Relaxed structures: Ge5Si

Films of Ge5Si with (010) faces were cut to different thicknesses. Hydrogen caps every broken bond. Indices refer to the conventional cell of the ordered crystal (Imm2). On the cubic axes of the simpler crystal in which Si and Ge aren't told apart, (010) is of the type {110}. The in-plane lattice was held at the bulk's, and all atoms relaxed.

The (010) surface of Ge5Si (Imm2), 6.0 Å film, hydrogen-capped, relaxed in PBE (GPAW):
10
Lattice="4.0416 0 0 0 5.7068 0 0 0 19.599" pbc="T T F"
H 2.021 2.278 6.525
H 0 4.816 6.567
Ge 2.021 1.411 7.832
Ge 0 0.004 7.855
Ge 2.021 2.907 9.799
Si 0 4.281 9.799
Ge 0 0.004 11.744
Ge 2.021 1.411 11.767
H 0 4.816 13.032
H 2.021 2.278 13.074

The (010) surface of Ge5Si (Imm2), 12.1 Å film, hydrogen-capped, relaxed in PBE (GPAW):
16
Lattice="4.0416 0 0 0 5.7068 0 0 0 25.6484" pbc="T T F"
H 2.021 2.275 6.521
H 0 4.812 6.567
Ge 2.021 1.409 7.829
Ge 0 0.003 7.854
Ge 2.021 2.904 9.802
Si 0 4.282 9.805
Ge 2.021 1.431 11.81
Ge 0 5.688 11.784
Ge 0 4.284 13.839
Ge 2.021 2.834 13.865
Ge 0 0.051 15.846
Si 2.021 1.428 15.844
Ge 2.021 2.856 17.794
Ge 0 4.262 17.82
H 2.021 1.958 19.082
H 0 5.129 19.128

The (010) surface of Ge5Si (Imm2), 18.1 Å film, hydrogen-capped, relaxed in PBE (GPAW):
22
Lattice="4.0416 0 0 0 5.7068 0 0 0 31.6978" pbc="T T F"
H 2.021 2.275 6.516
H 0 4.811 6.561
Ge 0 0.002 7.849
Ge 2.021 1.408 7.824
Ge 2.021 2.903 9.798
Si 0 4.28 9.8
Ge 2.021 1.43 11.807
Ge 0 5.687 11.78
Ge 0 4.283 13.837
Ge 2.021 2.834 13.864
Ge 0 0.049 15.849
Si 2.021 1.429 15.849
Ge 2.021 2.834 17.833
Ge 0 4.283 17.861
Ge 2.021 1.43 19.891
Ge 0 5.687 19.918
Ge 2.021 2.903 21.9
Si 0 4.28 21.898
Ge 0 0.002 23.849
Ge 2.021 1.408 23.874
H 0 4.811 25.136
H 2.021 2.275 25.181
